USbAsO6 (C2/m)

USbAsO6 was modelled from USb2O6 (C2/m) by making a 2 + 2 superlattice of Sb and As (001) planes.

We optimised the atoms and lattice with plane-wave r2SCAN+D3(BJ) in our DFT code, keeping the symmetry. For comparison we relaxed it with the hybrid HSE06+D3(BJ) (our DFT code).

Computing times, on virtual CPUs of a shared AMD EPYC server
Method | k-points | One run
r2SCAN+D3(BJ) (our DFT code) | 5×5×2 | 1.8 min on 1 CPU
mTASK (VASP) | 5×5×2 | not given
HISS+SOC (our DFT code) | 3×3×1 | 2.6 min on 12 CPUs
HSE06+D3(BJ) (our DFT code) | 4×4×2 | 1.7 min on 8 CPUs
One run is the wall time to compute the 18-atom cell from scratch, at fixed geometry with those k-points, plus any analysis of its bands, orbitals and charges, which differs between methods. Semilocal runs correct the energies, forces and stresses of HSE06+D3(BJ) (our DFT code) for a coarse k-mesh, and a single run's time leaves them out.

Spin-orbit coupling is left out of the properties listed below, though the crystal holds Sb. Spin-orbit coupling is strong in a 5f shell, and a method leaves it out unless its name or settings say otherwise. Spin-orbit coupling splits 5f bands by about 1 eV, so the gaps, masses and densities of states of a method without it are rough. HSE06+D3(BJ) (our DFT code): In tests on layered crystals, this functional made a layer's own lattice about 1% too small, and put the layers about 3% too close. The HSE06+D3(BJ) k-mesh is coarse, which can put its gap about 0.05 eV off.

{"space_group": "C2/m (No. 12)", "abc_angstrom": [13.224, 3.982, 10.054], "angles": [90, 102.76, 90], "sites": [["O", "4i", 0.5796, 0, 0.1691], ["O", "4i", 0.413, 0, 0.333], ["O", "4i", 0.2965, 0, 0.0485], ["O", "4i", 0.3013, 0, 0.5518], ["O", "4i", 0.921, 0, 0.0534], ["O", "4i", 0.0674, 0, 0.4307], ["As", "4i", 0.8049, 0, 0.1118], ["Sb", "4i", 0.1964, 0, 0.3665], ["U", "2b", 0, 0.5, 0], ["U", "2d", 0, 0.5, 0.5]]}

Band gap (eV): r2SCAN+D3(BJ) gives 1.18, HSE06+D3(BJ) gives 2.50
Formation energy (eV/atom): r2SCAN+D3(BJ) gives −2.195
Volume per atom (Å³): r2SCAN+D3(BJ) gives 14.34, HSE06+D3(BJ) gives 14.10
Harmonic-mean hole mass (m_e): r2SCAN+D3(BJ) gives 1.42, HSE06+D3(BJ) gives 1.10

In r2SCAN+D3(BJ) the conduction edge is mainly U f. mBJ in the program VASP has no result, as it failed a test of convergence.

At 0 K, rVV10 in our DFT code finds it unstable, with imaginary vibration at the zone centre (down to 165i cm⁻¹).